Trigonal HfMo3Se2Te6 from first principles

The starting structure is that of Mo2SeTe3 (P3m1), with 1/4 of the Mo replaced by Hf in one ordered arrangement.

r2SCAN+rVV10: meta-GGA DFT (VASP), gave the structure
HSE06: hybrid DFT (VASP), at the r2SCAN+rVV10 geometry
rev-vdW-DF2: plane-wave DFT (VASP), relaxed for itself
revTPSS: meta-GGA DFT (VASP), at the r2SCAN+rVV10 geometry

Computing times, on virtual CPUs of a shared AMD EPYC server
Method | k-points | One run
r2SCAN+rVV10 (VASP) | 11×11×1 | 4.8 min on 8 CPUs
rev-vdW-DF2 (VASP) | 11×11×1 | 6 min on 12 CPUs
revTPSS (VASP) | 11×11×1 | 22 min on 2 CPUs
HSE06 (VASP) | 10×10×1 | 25 min on 16 CPUs
M06-SX (VASP) | 10×10×1 | 28 min on 16 CPUs
One run is the wall time to compute the 12-atom cell from scratch, at fixed geometry with those k-points, plus any analysis of its bands, orbitals and charges, which differs between methods. HSE06 (VASP) takes its exact exchange from every second k-point along each axis. M06-SX (VASP) takes its exact exchange from every second k-point along each axis.

HSE06 tends to make a metal's bands too wide and its moments too large, so a GGA is often nearer to measurement. The density of states is a broadened average over interpolated bands, and can be 20% or more from the value at the Fermi level itself.

The crystal is trigonal (P3m1). Its primitive cell in POSCAR format:
HfMo3Se2Te6
1.0
3.5692 0 0
-1.7846 3.091 0
0 0 27.7893
Se Mo Te Hf
2 3 6 1
Direct
0.3333 0.6667 0.0632
0.3333 0.6667 0.5594
0.3333 0.6667 0.3744
0 0 0.1192
0.3333 0.6667 0.8811
0 0 0.4389
0 0 0.3102
0.3333 0.6667 0.1842
0 0 0.9453
0 0 0.8166
0.3333 0.6667 0.6897
0 0 0.6179

Property | r2SCAN+rVV10 | HSE06 | rev-vdW-DF2 | revTPSS
Formation energy (eV/atom) | −0.518 | n/a | −0.448 | n/a
Volume per atom (Å³) | 25.55 | n/a | 25.08 | n/a
Density of states within 0.4 eV of E_F (states/eV per atom) | 0.21 | 0.13 | 0.28 | 0.26

It has no band gap in r2SCAN+rVV10. It has none in HSE06 or M06-SX either.